Monoclinic Zn2Si2P3Sb from first principles

Zn2Si2P3Sb was derived from Zn2Si2P3As (C2) by replacing As by Sb.

Structure relaxed by HSE06 in our DFT code. Also run on that structure: r2SCAN+D3(BJ)+SOC (our DFT code). Relaxed separately: r2SCAN (our DFT code).

Computing times, on virtual CPUs of a shared Intel Xeon server
Method | k-points | One run
HSE06 (our DFT code) | 5×5×5 | 4.4 min on 2 CPUs
HSE06 (VASP) | 3×3×3 | not given
r2SCAN (our DFT code) | 5×5×5 | 2.9 min on 1 CPU
r2SCAN+D3(BJ)+SOC (our DFT code) | 5×5×5 | 7.5 min on 1 CPU
TASK (GPAW) | 5×5×5 | not given
M05 (VASP) | 3×3×3 | not given
One run is the wall time to compute the 8-atom cell from scratch, at fixed geometry with those k-points, plus any analysis of its bands, orbitals and charges, which differs between methods. Semilocal runs correct the energies, forces and stresses of HSE06 (VASP) for a coarse k-mesh, and a single run's time leaves them out.

The formation energy's elemental references include orthorhombic P.

Monoclinic, C2 (No. 5), with a = 12.064 Å, b = 5.546 Å, c = 5.601 Å, β = 116.6°
Si 4c (0.3690, 0.025, 0.603)
P 2b (0, 0.744, 1/2), 4c (0.2502, 0.262, 0.728)
Zn 4c (0.3659, 0.487, 0.137)
Sb 2a (0, 0.266, 0)

Zn has 3 P at 2.37 to 2.43 and 1 Sb at 2.59 Å; Si has 3 P at 2.26 to 2.29 and 1 Sb at 2.52 Å.

At 0 K, PBEsol in our DFT code finds no imaginary vibration at the zone centre.

Property | Method and value
Band gap (eV) | HSE06 gives 1.58, r2SCAN gives 1.17, r2SCAN+D3(BJ)+SOC gives 1.15
Formation energy (eV/atom) | HSE06 gives −0.257, r2SCAN gives −0.260
Volume per atom (Å³) | HSE06 gives 20.95, r2SCAN gives 20.79
Harmonic-mean electron mass (m_e) | HSE06 gives 0.290, r2SCAN gives 0.295, r2SCAN+D3(BJ)+SOC gives 0.296
Harmonic-mean hole mass (m_e) | HSE06 gives 0.24, r2SCAN gives 0.23, r2SCAN+D3(BJ)+SOC gives 0.23

In HSE06 the gap is direct; the valence edge is mainly P p and Sb p. M05 typically makes a semiconductor's gap 0.8 eV too wide. The hybrid M05 in the program VASP disagrees on the band gap, giving 2.43 eV.